Monoclinic Ca3TaO6 from first principles

The starting structure is a calculated one from the Alexandria database (agm002229777).

We optimised the atoms and lattice with plane-wave r2SCAN in VASP, keeping the symmetry. For comparison we relaxed it with the machine-learned potential MACE-MPA-0.

Computing times, on virtual CPUs of a shared Intel Xeon server
Method | k-points | One run
r2SCAN (VASP) | 7×7×7 | not given
r2SCAN (GPAW) | 7×7×7 | 12 min on 8 CPUs
MS-PBEl (VASP) | 7×7×7 | not given
rSCAN (VASP) | 7×7×7 | not given
MACE-MPA-0 | n/a | under 1 s on 1 CPU
One run is the wall time to compute the 10-atom cell from scratch, at fixed geometry with those k-points, plus any analysis of its bands, orbitals and charges, which differs between methods.

A machine-learned potential finds that this structure, once disturbed, distorts and gains at least 13 meV per atom. The density of states is a broadened average over interpolated bands, and can be 20% or more from the value at the Fermi level itself.

The crystal is monoclinic (C2/m). Its primitive cell in fractional coordinates:
a, b, c = 5.749, 5.749, 5.709 Å; α, β, γ = 118.64°, 118.64°, 60.86°
O 0.2783 0.2783 0.1422
O 0.7217 0.7217 0.8578
O 0.8119 0.3389 0.3475
O 0.1881 0.6611 0.6525
O 0.6611 0.1881 0.6525
O 0.3389 0.8119 0.3475
Ca 0 0 0
Ca 0.2473 0.2473 0.7102
Ca 0.7527 0.7527 0.2898
Ta 0.5 0.5 0.5

Property | r2SCAN | MACE-MPA-0
Formation energy (eV/atom) | −3.043 | −2.956
Volume per atom (Å³) | 13.70 | 14.11
Bulk modulus (GPa) | n/a | 100
Density of states at E_F (states/eV per atom) | 0.96 | n/a

It has no band gap in r2SCAN, and the states at the Fermi level are mainly O p. The hybrid HSE06 in the program VASP has no result, as it failed a test of convergence.

At 0 K, MACE-MPA-0 finds it unstable, with imaginary vibration at the zone centre (down to 92i cm⁻¹).